Monoclinic LiNi2P2O8 from first principles

The starting structure is Materials Project mp-753843.

VASP relaxed the atoms and the lattice in PBE+U, with PBE PAW potentials (Li_sv, O, P, Ni_pv), a 520 eV cutoff, Gaussian smearing of 0.05 eV, U = 6.2 eV on Ni d and 5×2×4 k-points along the computed cell's own vectors. r2SCAN was run once at that geometry, with no U, from the same starting spins. The spins are collinear and spin–orbit coupling is left out, so no moment has an orbital part. An atom's moment is the part within a sphere round it, so the atoms' moments needn't add up to the cell's. In a test, such moments on V to Ni lay typically 0.2 to 0.4 μB from measured ordered moments. In a test, a search of spin orders like the one below ended with antiparallel spins for three in four known antiferromagnets, and with parallel ones for seven in eight ferromagnets.

Computing times, on virtual CPUs of a shared server
Method | k-points | Work | Runs | Total CPU time
PBE+U (VASP) | 5×2×4 | 1 cell of 26 atoms, relaxed | 12 | 7.9 h
r2SCAN (VASP) | 5×2×4 | 1 cell of 26 atoms, fixed geometry | 1 | 55 min
A total includes any relaxation, mostly from another method's geometry, and further runs for band edges, spin states, other properties or references, whose cells and meshes can differ.

In a metal, r2SCAN tends to overstate moments. The PBE+U formation energy is against the pure elements, each relaxed by the same method but with no U on Ni. It includes the fitted corrections of Wang et al. (2021) that the Materials Project uses: −0.687 eV for each O and −2.541 eV for each Ni. In a test on known compounds, such values lay typically 0.05 eV per atom from measured enthalpies, and over 0.18 in one case of ten. It doesn't show whether the crystal is stable against other compounds.

Property | Method and value
Net spin moment of the 26-atom cell | PBE+U gives 6.00 μB, r2SCAN gives 5.99 μB
Formation energy | PBE+U gives −2.188 eV/atom
Volume | PBE+U gives 10.78 Å³ per atom

In PBE+U the state given has parallel spins, and no gap or one of under 0.1 eV. Its spins started with sizes of 1 μB on Ni. The crystal was first relaxed from a start with parallel spins, and two other patterns of signs were then tried at that geometry. The first state is the one given. The nearest other had antiparallel spins that cancel, and lay 30 meV per atom of Ni above it. An order that wasn't tried may lie lower. The relaxation kept the symmetry of the atoms and their starting spins. Any distortions of under 0.02 Å were then averaged out. The crystal started in the space group P21 and ended in P21/c.

The crystal is monoclinic (P21/c). Its 26-atom cell in POSCAR format:
LiNi2P2O8
1.0
4.7655 0 0.0024
0 10.1062 0
-0.1472 0 5.8213
Li O P Ni
2 16 4 4
Direct
0.25 0.2563 0.75
0.75 0.7563 0.25
0.5287 0.0845 0.2928
0.5173 0.0917 0.7071
0.989 0.1504 0.5117
0.9292 0.2058 0.998
0.5708 0.3068 0.502
0.511 0.3621 0.9883
0.9713 0.428 0.2072
0.9827 0.4208 0.7929
0.4713 0.5845 0.7072
0.4827 0.5917 0.2929
0.011 0.6504 0.4883
0.0708 0.7058 0.002
0.4292 0.8068 0.498
0.489 0.8621 0.0117
0.0287 0.928 0.7928
0.0173 0.9208 0.2071
0.6698 0.1616 0.4981
0.8302 0.3509 0.0019
0.3302 0.6616 0.5019
0.1698 0.8509 0.9981
0.7274 0.0293 0.9986
0.7726 0.4832 0.5014
0.2726 0.5293 0.0014
0.2274 0.9832 0.4986

Spin moments in μB, in the same order of atoms:
PBE+U: 0.00 0.00 −0.06 −0.05 −0.03 −0.08 −0.08 −0.03 −0.06 −0.05 −0.06 −0.05 −0.03 −0.08 −0.08 −0.03 −0.06 −0.05 0.02 0.02 0.02 0.02 1.74 1.74 1.74 1.74
r2SCAN: 0.00 0.00 0.00 0.01 0.00 −0.02 −0.02 0.00 0.00 0.01 0.00 0.01 0.00 −0.02 −0.02 0.00 0.00 0.01 0.01 0.01 0.01 0.01 1.49 1.49 1.49 1.49